Relaxed structures: HfZr5N6

In HfZr5N6, every Hf atom was replaced by Ti or Nb. Each began in the structure of HfZr5N6, and the atoms and the lattice relaxed within its symmetry.

HfZr5N6 (P4/mmm), relaxed in LDA (VASP):
{"group": "P4/mmm", "cell": {"a": 3.193, "c": 13.586}, "sites": [["Hf", "1a", 0, 0, 0], ["N", "1b", 0, 0, 0.5], ["N", "1c", 0.5, 0.5, 0], ["N", "2g", 0, 0, 0.1638], ["N", "2h", 0.5, 0.5, 0.3337], ["Zr", "1d", 0.5, 0.5, 0.5], ["Zr", "2g", 0, 0, 0.3323], ["Zr", "2h", 0.5, 0.5, 0.167]]}

HfZr5N6 (P4/mmm), relaxed in r2SCAN (our DFT code):
{"group": "P4/mmm", "cell": {"a": 3.232, "c": 13.762}, "sites": [["Hf", "1a", 0, 0, 0], ["N", "1b", 0, 0, 0.5], ["N", "1c", 0.5, 0.5, 0], ["N", "2g", 0, 0, 0.163], ["N", "2h", 0.5, 0.5, 0.3346], ["Zr", "1d", 0.5, 0.5, 0.5], ["Zr", "2g", 0, 0, 0.3317], ["Zr", "2h", 0.5, 0.5, 0.1681]]}

HfZr5N6 (P4/mmm), relaxed in OFR2 (VASP):
{"group": "P4/mmm", "cell": {"a": 3.22, "c": 13.707}, "sites": [["Hf", "1a", 0, 0, 0], ["N", "1b", 0, 0, 0.5], ["N", "1c", 0.5, 0.5, 0], ["N", "2g", 0, 0, 0.1629], ["N", "2h", 0.5, 0.5, 0.3343], ["Zr", "1d", 0.5, 0.5, 0.5], ["Zr", "2g", 0, 0, 0.3317], ["Zr", "2h", 0.5, 0.5, 0.1676]]}

HfZr5N6 (P4/mmm), relaxed in HSE06 (our DFT code):
{"group": "P4/mmm", "cell": {"a": 3.218, "c": 13.7}, "sites": [["Hf", "1a", 0, 0, 0], ["N", "1b", 0, 0, 0.5], ["N", "1c", 0.5, 0.5, 0], ["N", "2g", 0, 0, 0.1637], ["N", "2h", 0.5, 0.5, 0.3345], ["Zr", "1d", 0.5, 0.5, 0.5], ["Zr", "2g", 0, 0, 0.3321], ["Zr", "2h", 0.5, 0.5, 0.1682]]}

HfZr5N6 (P4/mmm), relaxed in HSE03+SOC (our DFT code):
{"group": "P4/mmm", "cell": {"a": 3.219, "c": 13.704}, "sites": [["Hf", "1a", 0, 0, 0], ["N", "1b", 0, 0, 0.5], ["N", "1c", 0.5, 0.5, 0], ["N", "2g", 0, 0, 0.1639], ["N", "2h", 0.5, 0.5, 0.3343], ["Zr", "1d", 0.5, 0.5, 0.5], ["Zr", "2g", 0, 0, 0.3322], ["Zr", "2h", 0.5, 0.5, 0.168]]}

TiZr5N6 (P4/mmm), relaxed in PBEsol (our DFT code):
{"group": "P4/mmm", "cell": {"a": 3.187, "c": 13.519}, "sites": [["N", "1b", 0, 0, 0.5], ["N", "1c", 0.5, 0.5, 0], ["N", "2g", 0, 0, 0.16], ["N", "2h", 0.5, 0.5, 0.3309], ["Ti", "1a", 0, 0, 0], ["Zr", "1d", 0.5, 0.5, 0.5], ["Zr", "2g", 0, 0, 0.3306], ["Zr", "2h", 0.5, 0.5, 0.1601]]}

TiZr5N6 (P4/mmm), relaxed in LDA (VASP):
{"group": "P4/mmm", "cell": {"a": 3.171, "c": 13.453}, "sites": [["N", "1b", 0, 0, 0.5], ["N", "1c", 0.5, 0.5, 0], ["N", "2g", 0, 0, 0.16], ["N", "2h", 0.5, 0.5, 0.3308], ["Ti", "1a", 0, 0, 0], ["Zr", "1d", 0.5, 0.5, 0.5], ["Zr", "2g", 0, 0, 0.3305], ["Zr", "2h", 0.5, 0.5, 0.1601]]}

TiZr5N6 (P4/mmm), relaxed in r2SCAN (our DFT code):
{"group": "P4/mmm", "cell": {"a": 3.21, "c": 13.626}, "sites": [["N", "1b", 0, 0, 0.5], ["N", "1c", 0.5, 0.5, 0], ["N", "2g", 0, 0, 0.1606], ["N", "2h", 0.5, 0.5, 0.3304], ["Ti", "1a", 0, 0, 0], ["Zr", "1d", 0.5, 0.5, 0.5], ["Zr", "2g", 0, 0, 0.3309], ["Zr", "2h", 0.5, 0.5, 0.1593]]}

TiZr5N6 (P4/mmm), relaxed in OFR2 (VASP):
{"group": "P4/mmm", "cell": {"a": 3.199, "c": 13.574}, "sites": [["N", "1b", 0, 0, 0.5], ["N", "1c", 0.5, 0.5, 0], ["N", "2g", 0, 0, 0.16], ["N", "2h", 0.5, 0.5, 0.3307], ["Ti", "1a", 0, 0, 0], ["Zr", "1d", 0.5, 0.5, 0.5], ["Zr", "2g", 0, 0, 0.3305], ["Zr", "2h", 0.5, 0.5, 0.1599]]}

TiZr5N6 (P4/mmm), relaxed in HSE06 (our DFT code):
{"group": "P4/mmm", "cell": {"a": 3.193, "c": 13.558}, "sites": [["N", "1b", 0, 0, 0.5], ["N", "1c", 0.5, 0.5, 0], ["N", "2g", 0, 0, 0.1608], ["N", "2h", 0.5, 0.5, 0.3302], ["Ti", "1a", 0, 0, 0], ["Zr", "1d", 0.5, 0.5, 0.5], ["Zr", "2g", 0, 0, 0.3311], ["Zr", "2h", 0.5, 0.5, 0.1592]]}

TiZr5N6 (P4/mmm), relaxed in HSE03+SOC (our DFT code):
{"group": "P4/mmm", "cell": {"a": 3.194, "c": 13.562}, "sites": [["N", "1b", 0, 0, 0.5], ["N", "1c", 0.5, 0.5, 0], ["N", "2g", 0, 0, 0.1606], ["N", "2h", 0.5, 0.5, 0.3304], ["Ti", "1a", 0, 0, 0], ["Zr", "1d", 0.5, 0.5, 0.5], ["Zr", "2g", 0, 0, 0.3309], ["Zr", "2h", 0.5, 0.5, 0.1593]]}

NbZr5N6 (P4/mmm), relaxed in LDA (VASP):
{"group": "P4/mmm", "cell": {"a": 3.186, "c": 13.533}, "sites": [["N", "1b", 0, 0, 0.5], ["N", "1c", 0.5, 0.5, 0], ["N", "2g", 0, 0, 0.166], ["N", "2h", 0.5, 0.5, 0.3312], ["Nb", "1a", 0, 0, 0], ["Zr", "1d", 0.5, 0.5, 0.5], ["Zr", "2g", 0, 0, 0.3326], ["Zr", "2h", 0.5, 0.5, 0.1617]]}

NbZr5N6 (P4/mmm), relaxed in r2SCAN (our DFT code):
{"group": "P4/mmm", "cell": {"a": 3.221, "c": 13.698}, "sites": [["N", "1b", 0, 0, 0.5], ["N", "1c", 0.5, 0.5, 0], ["N", "2g", 0, 0, 0.1661], ["N", "2h", 0.5, 0.5, 0.3306], ["Nb", "1a", 0, 0, 0], ["Zr", "1d", 0.5, 0.5, 0.5], ["Zr", "2g", 0, 0, 0.3327], ["Zr", "2h", 0.5, 0.5, 0.1602]]}

NbZr5N6 (P4/mmm), relaxed in HSE06 (our DFT code):
{"group": "P4/mmm", "cell": {"a": 3.203, "c": 13.627}, "sites": [["N", "1b", 0, 0, 0.5], ["N", "1c", 0.5, 0.5, 0], ["N", "2g", 0, 0, 0.1665], ["N", "2h", 0.5, 0.5, 0.3304], ["Nb", "1a", 0, 0, 0], ["Zr", "1d", 0.5, 0.5, 0.5], ["Zr", "2g", 0, 0, 0.3326], ["Zr", "2h", 0.5, 0.5, 0.1595]]}

NbZr5N6 (P4/mmm), relaxed in HSE03+SOC (our DFT code):
{"group": "P4/mmm", "cell": {"a": 3.204, "c": 13.632}, "sites": [["N", "1b", 0, 0, 0.5], ["N", "1c", 0.5, 0.5, 0], ["N", "2g", 0, 0, 0.1662], ["N", "2h", 0.5, 0.5, 0.3305], ["Nb", "1a", 0, 0, 0], ["Zr", "1d", 0.5, 0.5, 0.5], ["Zr", "2g", 0, 0, 0.3325], ["Zr", "2h", 0.5, 0.5, 0.1599]]}
